MgCd2CuO4 (Amm2)

This crystal was derived from MgCd2SnO4 (Amm2; itself made from SnO by substitution) by replacing Sn by Cu.

Method
The geometry is from PBE (Quantum ESPRESSO, 60 Ry cutoff) under symmetry constraints. Single-point runs followed with SCAN (VASP).

Computing times, on virtual CPUs of a shared server
Method | k-points | One run
PBE (Quantum ESPRESSO) | 9×6×6 | 2.1 min on 16 CPUs
SCAN (VASP) | 9×6×6 | not given
One run is the wall time to compute the 8-atom cell from scratch, at fixed geometry with those k-points, plus any analysis of its bands, orbitals and charges, which differs between methods.

An atom moved by 1.2 Å as the cell relaxed, so its bonds may not be those that it was built with. Relaxed with PBE (VASP) in place of PBE (Quantum ESPRESSO), this cell has proportions that differ by 3%, so its geometry is uncertain. The density of states is a broadened average over interpolated bands, and can be 20% or more from the value at the Fermi level itself. The orbitals' densities at the program's own Fermi level add up to more than the PBE density of states. Two such values in three are over 10% too low, and some by half. The spins were started parallel, and another order may lie lower.

Structure
The crystal is orthorhombic (Amm2). Its primitive cell in extended XYZ format, in Å:
8
Lattice="0 3.62 0 3.5835 0 -4.2962 -3.5835 0 -4.2962" pbc="T T T"
O 1.865 1.81 -3.98
O 0 0 -1.532
O -1.865 1.81 -3.98
O 0 0 -5.516
Mg 0 1.81 -0.68
Cd 1.872 0 -2.695
Cd -1.872 0 -2.695
Cu 0 1.81 -4.698

Properties
Band gap (eV): PBE gives 0.00, SCAN gives 0.16
Formation energy (eV/atom): PBE gives −1.196
Spin moment per atom (μB): PBE gives 0.13, SCAN gives 0.13
Volume per atom (Å³): PBE gives 13.93
Density of states at E_F (states/eV per atom): PBE gives 0.12

It has no band gap in PBE, and the states at the Fermi level are mainly Cu d and O p. Local-orbital LDA in the program SIESTA disagrees on the density of states at E_F, giving 0.55 states/eV per atom. The machine-learned potential MACE-MPA-0 has no result, as it relaxes the crystal to another structure.